Relaxed structures: SrMgHfPt2

Films of SrMgHfPt2 with (100) faces were cut to different thicknesses. Each has the bulk's composition, and bare surfaces. The in-plane lattice was held at the bulk's, and all atoms relaxed.

The (100) surface of SrMgHfPt2 (I-4m2), 4.3 Å film, relaxed in r2SCAN:
10
Lattice="11.7446 0 0 0 4.3747 0 0 0 15.1696" pbc="T T F"
Sr 5.986 2.187 6.223
Mg 2.551 0 6.274
Hf 9.112 0 6.626
Pt 1.29 2.187 6.975
Pt 10.422 2.187 7.222
Pt 4.55 0 7.948
Pt 7.162 0 8.194
Hf 3.24 2.187 8.544
Sr 0.113 0 8.947
Mg 8.423 2.187 8.896

The (100) surface of SrMgHfPt2 (I-4m2), 4.3 Å film, relaxed in PBEsol:
10
Lattice="11.6705 0 0 0 4.3412 0 0 0 15.1696" pbc="T T F"
Mg 2.545 0 6.252
Sr 5.951 2.171 6.276
Hf 9.047 0 6.629
Pt 1.276 2.171 6.965
Pt 10.356 2.171 7.216
Pt 4.521 0 7.953
Pt 7.112 0 8.204
Hf 3.212 2.171 8.541
Sr 0.116 0 8.894
Mg 8.381 2.171 8.918

The (100) surface of SrMgHfPt2 (I-4m2), 6.5 Å film, relaxed in r2SCAN:
15
Lattice="11.7446 0 0 0 4.3747 0 0 0 17.3391" pbc="T T F"
Mg 2.77 0 6.412
Hf 8.971 0 6.535
Pt 1.319 2.187 6.606
Pt 10.414 2.187 6.602
Sr 5.882 2.187 6.719
Sr 0.022 0 8.67
Pt 4.397 0 8.67
Pt 7.358 0 8.67
Hf 2.84 2.187 8.67
Mg 8.88 2.187 8.67
Sr 5.882 2.187 10.62
Pt 1.319 2.187 10.733
Pt 10.414 2.187 10.737
Hf 8.971 0 10.804
Mg 2.77 0 10.927

The (100) surface of SrMgHfPt2 (I-4m2), 6.5 Å film, relaxed in PBEsol:
15
Lattice="11.6705 0 0 0 4.3412 0 0 0 17.3391" pbc="T T F"
Mg 2.765 0 6.412
Hf 8.911 0 6.558
Pt 1.304 2.171 6.619
Pt 10.353 2.171 6.616
Sr 5.846 2.171 6.744
Sr 0.026 0 8.67
Pt 4.393 0 8.67
Pt 7.277 0 8.67
Hf 2.825 2.171 8.67
Mg 8.815 2.171 8.67
Sr 5.846 2.171 10.595
Pt 1.304 2.171 10.72
Pt 10.353 2.171 10.724
Hf 8.911 0 10.781
Mg 2.765 0 10.927

The (100) surface of SrMgHfPt2 (I-4m2), 8.7 Å film, relaxed in r2SCAN:
20
Lattice="11.7446 0 0 0 4.3747 0 0 0 19.5087" pbc="T T F"
Mg 2.715 0 6.398
Hf 8.981 0 6.532
Sr 5.892 2.187 6.584
Pt 1.303 2.187 6.681
Pt 10.413 2.187 6.671
Pt 4.478 0 8.495
Pt 7.292 0 8.534
Hf 2.912 2.187 8.655
Mg 8.856 2.187 8.723
Sr 0.008 0 8.76
Sr 5.88 2.187 10.749
Mg 2.983 0 10.785
Hf 8.784 0 10.854
Pt 1.42 2.187 10.975
Pt 10.35 2.187 11.014
Pt 4.541 0 12.837
Pt 7.176 0 12.827
Sr 0.02 0 12.925
Hf 3.109 2.187 12.977
Mg 8.587 2.187 13.111

The (100) surface of SrMgHfPt2 (I-4m2), 8.7 Å film, relaxed in PBEsol:
20
Lattice="11.6705 0 0 0 4.3412 0 0 0 19.5087" pbc="T T F"
Mg 2.713 0 6.401
Hf 8.913 0 6.561
Sr 5.862 2.171 6.636
Pt 1.286 2.171 6.697
Pt 10.346 2.171 6.684
Pt 4.468 0 8.504
Pt 7.226 0 8.555
Sr 0.008 0 8.743
Hf 2.897 2.171 8.658
Mg 8.798 2.171 8.739
Mg 2.963 0 10.769
Sr 5.843 2.171 10.765
Hf 8.732 0 10.85
Pt 1.39 2.171 10.954
Pt 10.303 2.171 11.005
Pt 4.511 0 12.825
Pt 7.121 0 12.812
Sr 0.027 0 12.873
Hf 3.078 2.171 12.948
Mg 8.549 2.171 13.108
